Relaxed structures: CoPdSi2

Films of CoPdSi2 with (100) faces were cut to different thicknesses. Each has the bulk's composition, and bare surfaces. The in-plane lattice was held at the bulk's, and all atoms relaxed.

The (100) surface of CoPdSi2 (P21), 4.6 Å film, relaxed in PBEsol (VASP):
8
Lattice="4.612 0 0 0 4.6043 0 0 0 16.2278" pbc="T T F"
Pd 1.617 2.638 6.645
Si 0.697 0.365 6.744
Si 3.902 2.682 7.257
Co 3.008 0.34 7.424
Co 0.702 3.975 8.804
Si 1.596 1.633 8.971
Si 3.003 3.951 9.484
Pd 3.923 1.677 9.583

The (100) surface of CoPdSi2 (P21), 9.2 Å film, relaxed in PBEsol (VASP):
16
Lattice="4.612 0 0 0 4.6043 0 0 0 20.8159" pbc="T T F"
Pd 1.609 2.688 6.599
Si 0.665 0.351 6.703
Si 3.897 2.682 7.253
Co 3.001 0.362 7.523
Si 1.585 1.654 8.766
Co 0.705 3.977 8.892
Si 3.012 4.029 9.61
Pd 3.974 1.693 9.714
Pd 1.668 2.478 11.102
Si 0.706 0.142 11.206
Co 3.011 0.194 11.924
Si 3.891 2.517 12.05
Co 0.694 3.809 13.293
Si 1.591 1.489 13.563
Si 2.971 3.82 14.113
Pd 3.915 1.483 14.217

The (100) surface of CoPdSi2 (P21), 9.2 Å film, relaxed in PBE (CP2K):
16
Lattice="4.671 0 0 0 4.6589 0 0 0 20.8159" pbc="T T F"
Pd 1.628 2.719 6.554
Si 0.674 0.354 6.667
Si 3.944 2.717 7.225
Co 3.04 0.369 7.499
Si 1.602 1.673 8.747
Co 0.717 4.028 8.877
Si 3.053 4.084 9.603
Pd 4.026 1.72 9.706
Pd 1.69 2.5 11.11
Si 0.718 0.137 11.213
Co 3.052 0.192 11.939
Si 3.937 2.548 12.069
Co 0.704 3.851 13.317
Si 1.609 1.503 13.591
Si 3.01 3.866 14.149
Pd 3.963 1.501 14.262

The (100) surface of CoPdSi2 (P21), 13.8 Å film, relaxed in PBEsol (VASP):
24
Lattice="4.612 0 0 0 4.6043 0 0 0 25.404" pbc="T T F"
Pd 1.615 2.684 6.589
Si 0.67 0.342 6.673
Si 3.904 2.678 7.239
Co 3.005 0.358 7.512
Si 1.57 1.643 8.744
Co 0.693 3.977 8.887
Si 3.007 4.027 9.596
Pd 3.961 1.683 9.728
Pd 1.659 2.505 11.089
Si 0.681 0.128 11.18
Co 3.018 0.205 12.015
Si 3.889 2.552 12.057
Si 1.583 1.474 13.347
Co 0.712 3.821 13.389
Si 2.987 3.898 14.224
Pd 3.965 1.522 14.315
Pd 1.655 2.343 15.676
Si 0.701 0 15.808
Co 2.999 0.049 16.517
Si 3.876 2.383 16.66
Co 0.699 3.669 17.892
Si 1.598 1.349 18.165
Si 2.976 3.684 18.731
Pd 3.921 1.342 18.815

The (100) surface of CoPdSi2 (P21), 13.8 Å film, relaxed in PBE (CP2K):
24
Lattice="4.671 0 0 0 4.6589 0 0 0 25.404" pbc="T T F"
Pd 1.633 2.722 6.524
Si 0.678 0.352 6.618
Si 3.95 2.72 7.194
Co 3.043 0.371 7.468
Si 1.586 1.666 8.706
Co 0.705 4.032 8.848
Si 3.05 4.086 9.567
Pd 4.014 1.712 9.699
Pd 1.682 2.537 11.074
Si 0.69 0.128 11.169
Co 3.058 0.209 12.004
Si 3.936 2.588 12.052
Si 1.6 1.486 13.352
Co 0.723 3.866 13.4
Si 3.026 3.946 14.235
Pd 4.017 1.537 14.33
Pd 1.678 2.362 15.705
Si 0.714 4.648 15.837
Co 3.041 0.042 16.556
Si 3.922 2.408 16.698
Co 0.708 3.703 17.936
Si 1.615 1.355 18.21
Si 3.013 3.722 18.786
Pd 3.969 1.352 18.88
